Relaxed structures: ScZnAlO4

Films of ScZnAlO4 with (11-20) faces were cut to different thicknesses. Each has the bulk's composition, and bare surfaces. Indices refer to the conventional cell of the ordered crystal (R3m). The in-plane lattice was held at the bulk's, and all atoms relaxed.

ScZnAlO4 (R3m), relaxed in PBEsol (VASP):
{"group": "R3m", "cell": {"a": 3.25, "c": 26.02}, "sites": [["Al", "3a", 0, 0, 0.9978], ["O", "3a", 0, 0, 0.1333], ["O", "3a", 0, 0, 0.2978], ["O", "3a", 0, 0, 0.6984], ["O", "3a", 0, 0, 0.8843], ["Sc", "3a", 0, 0, 0.2149], ["Zn", "3a", 0, 0, 0.7735]]}

The (11-20) surface of ScZnAlO4 (R3m), 4.9 Å film, relaxed in PBEsol (VASP):
21
Lattice="8.8738 -0.0011 0 -1.1898 5.5026 0 0 0 16.246" pbc="T T F"
O 7.005 3.445 5.753
Sc 2.682 1.897 6.366
O 0.635 1.619 6.546
O 2.531 3.763 6.506
Zn 5.379 3.452 6.616
O 4.62 1.611 6.669
Al 8.213 2.851 6.793
Al 0.594 0.604 8.123
O 2.445 0.811 8.123
Zn 5.86 1.078 8.123
O 7.651 1.672 8.123
O -0.413 4.193 8.123
O 4.765 4.578 8.123
Sc 2.682 4.801 8.123
Al 8.213 2.851 9.453
O 4.62 1.611 9.577
Zn 5.379 3.452 9.63
O 0.635 1.619 9.7
O 2.531 3.763 9.74
Sc 2.682 1.897 9.88
O 7.005 3.445 10.493

The (11-20) surface of ScZnAlO4 (R3m), 6.5 Å film, relaxed in PBEsol (VASP):
28
Lattice="8.8738 -0.0011 0 -1.1898 5.5026 0 0 0 17.869" pbc="T T F"
Sc 2.709 2.098 6.244
O 4.723 2.312 6.22
O 0.817 1.262 6.378
O 1.53 3.665 6.64
Zn 5.503 3.815 7.045
O 7.464 3.979 6.961
Al -0.15 2.662 7.197
Al 0.05 0.133 7.535
O 7.534 1.263 7.673
Zn 5.514 1.212 7.817
O 3.169 1.124 7.869
O 4.209 4.746 8.126
Sc 1.889 4.667 8.283
O 0.548 2.822 8.893
O 1.143 0.07 8.976
Sc 2.484 1.916 9.586
O 4.804 1.995 9.743
O 2.574 3.875 10
Zn 4.919 3.963 10.052
O 6.939 4.014 10.196
Al -0.545 2.885 10.334
Al -0.745 5.413 10.672
Zn 6.098 1.063 10.824
O 8.059 1.228 10.908
O 2.125 0.914 11.229
O 0.222 4.014 11.491
Sc 2.114 4.849 11.625
O 4.128 5.064 11.648

The (11-20) surface of ScZnAlO4 (R3m), 8.1 Å film, relaxed in PBEsol (VASP):
35
Lattice="8.8738 -0.0011 0 -1.1898 5.5026 0 0 0 19.492" pbc="T T F"
Sc 2.571 1.656 6.28
O 1.669 3.388 6.327
O 4.524 2.188 6.479
Zn 5.575 3.726 6.806
O 7.398 4.092 6.767
O 0.64 1.147 6.883
Al -0.201 2.769 7.133
O 4.389 4.817 7.941
O 2.995 0.712 7.968
Zn 5.648 1.294 8.044
Sc 2.325 4.347 7.953
Al -0.962 5.398 8.238
O 7.541 1.822 8.309
O 0.282 3.887 8.48
O 0.818 0.907 9.746
Sc 2.777 1.566 9.746
O 4.873 1.979 9.746
Al 8.085 2.877 9.746
O 2.676 3.539 9.746
Zn 4.998 4.002 9.746
O 6.952 4.426 9.746
O 0.282 3.887 11.012
O 7.541 1.822 11.182
Al -0.962 5.398 11.254
Zn 5.648 1.294 11.448
O 2.995 0.712 11.524
Sc 2.325 4.347 11.539
O 4.389 4.817 11.551
Al -0.201 2.769 12.359
O 0.64 1.147 12.609
Zn 5.575 3.726 12.686
O 7.398 4.092 12.725
O 4.524 2.188 13.013
Sc 2.571 1.656 13.212
O 1.669 3.388 13.165
